Relaxed structures: ZrO2

In ZrO2, one Zr atom in 18 was replaced by La or Hf. All runs used one cell of 54 atoms, in which the atoms and the lattice relaxed.

La substituting for Zr in ZrO2 (I41/amd), 1 in 18, spin-polarized, relaxed in r2SCAN:
{"group": "I-4m2", "cell": {"a": 12.094, "c": 10.837}, "sites": [["La", "2a", 0, 0, 0], ["O", "4e", 0, 0, 0.2252], ["O", "4f", 0, 0.5, 0.0502], ["O", "8i", 0, 0.1705, 0.4562], ["O", "8i", 0, 0.1781, 0.0649], ["O", "8i", 0, 0.3322, 0.7997], ["O", "8i", 0, 0.3358, 0.2041], ["O", "16j", 0.1654, 0.3326, 0.9501], ["O", "16j", 0.1678, 0.1694, 0.302], ["Zr", "2c", 0, 0.5, 0.25], ["Zr", "8g", 0.1684, 0.1684, 0.5], ["Zr", "8h", 0.1667, 0.3333, 0.75], ["Zr", "8i", 0, 0.1673, 0.2589], ["Zr", "8i", 0, 0.3363, 0.001]]}

La substituting for Zr in ZrO2 (I41/amd), 1 in 18, spin-polarized, relaxed in PBEsol:
{"group": "I-4m2", "cell": {"a": 12.046, "c": 10.786}, "sites": [["La", "2a", 0, 0, 0], ["O", "4e", 0, 0, 0.2244], ["O", "4f", 0, 0.5, 0.0503], ["O", "8i", 0, 0.1705, 0.4563], ["O", "8i", 0, 0.1777, 0.0646], ["O", "8i", 0, 0.3322, 0.7997], ["O", "8i", 0, 0.3357, 0.2038], ["O", "16j", 0.1654, 0.3327, 0.9501], ["O", "16j", 0.1678, 0.1694, 0.3019], ["Zr", "2c", 0, 0.5, 0.25], ["Zr", "8g", 0.1684, 0.1684, 0.5], ["Zr", "8h", 0.1667, 0.3333, 0.75], ["Zr", "8i", 0, 0.1674, 0.2587], ["Zr", "8i", 0, 0.3362, 0.001]]}

Hf substituting for Zr in ZrO2 (I41/amd), 1 in 18, relaxed in r2SCAN:
{"group": "I-4m2", "cell": {"a": 12.037, "c": 10.688}, "sites": [["Hf", "2a", 0, 0, 0], ["O", "4e", 0, 0, 0.1995], ["O", "4f", 0, 0.5, 0.0487], ["O", "8i", 0, 0.1662, 0.0474], ["O", "8i", 0, 0.1663, 0.451], ["O", "8i", 0, 0.3331, 0.2012], ["O", "8i", 0, 0.3334, 0.7985], ["O", "16j", 0.1665, 0.1666, 0.7016], ["O", "16j", 0.1665, 0.3332, 0.5486], ["Zr", "2c", 0, 0.5, 0.25], ["Zr", "8g", 0.1666, 0.1666, 0.5], ["Zr", "8h", 0.1667, 0.3333, 0.75], ["Zr", "8i", 0, 0.1665, 0.2494], ["Zr", "8i", 0, 0.3331, 0.9998]]}

Hf substituting for Zr in ZrO2 (I41/amd), 1 in 18, relaxed in PBEsol:
{"group": "I-4m2", "cell": {"a": 11.994, "c": 10.643}, "sites": [["Hf", "2a", 0, 0, 0], ["O", "4e", 0, 0, 0.1999], ["O", "4f", 0, 0.5, 0.0486], ["O", "8i", 0, 0.1663, 0.0476], ["O", "8i", 0, 0.1663, 0.4511], ["O", "8i", 0, 0.3332, 0.2013], ["O", "8i", 0, 0.3333, 0.7985], ["O", "16j", 0.1665, 0.3332, 0.5486], ["O", "16j", 0.1666, 0.1666, 0.7016], ["Zr", "2c", 0, 0.5, 0.25], ["Zr", "8g", 0.1666, 0.1666, 0.5], ["Zr", "8h", 0.1667, 0.3333, 0.75], ["Zr", "8i", 0, 0.1666, 0.2495], ["Zr", "8i", 0, 0.3332, 0.9998]]}
